Crystal record: RuCuAl4 (I422)

The starting structure is that of Al2Cu (I4/mcm), with 1/2 of the Cu replaced by Ru in one ordered arrangement.

The geometry is from PBEsol (VASP, 500 eV cutoff) under symmetry constraints. Values from the machine-learned potential PET-MAD-S 1.6 follow a separate relaxation.

Computing times, on virtual CPUs of a shared server
Method | k-points | One run
PBEsol (VASP) | 9×9×9 | 2.2 min on 1 CPU
PET-MAD-S 1.6 | n/a | under 1 s on 1 CPU
One run is the wall time to compute the 6-atom cell from scratch, at fixed geometry with those k-points, plus any analysis of its bands, orbitals and charges, which differs between methods.

The density of states is a broadened average over interpolated bands, and can be 20% or more from the value at the Fermi level itself.

The crystal is tetragonal (I422). Its primitive cell in POSCAR format:
RuCuAl4
1.0
-2.9724 2.9724 2.5563
2.9724 -2.9724 2.5563
2.9724 2.9724 -2.5563
Al Cu Ru
4 1 1
Direct
0.5772 0.4228 0.5
0.4228 0.9228 0.8456
0.0772 0.5772 0.1544
0.9228 0.0772 0.5
0.5 0.5 0
0 0 0

Property | Method and value
Formation energy (eV/atom) | PBEsol gives −0.321, PET-MAD-S 1.6 gives −0.362
Volume per atom (Å³) | PBEsol gives 15.06, PET-MAD-S 1.6 gives 16.24
Density of states at E_F (states/eV per atom) | PBEsol gives 0.50
Highest phonon at Γ (cm⁻¹) | PBEsol gives 367, PET-MAD-S 1.6 gives 394

It has no band gap in PBEsol.

At 0 K, PBEsol finds it unstable against strain, though PBEsol in the program GPAW finds no imaginary vibration at the zone centre.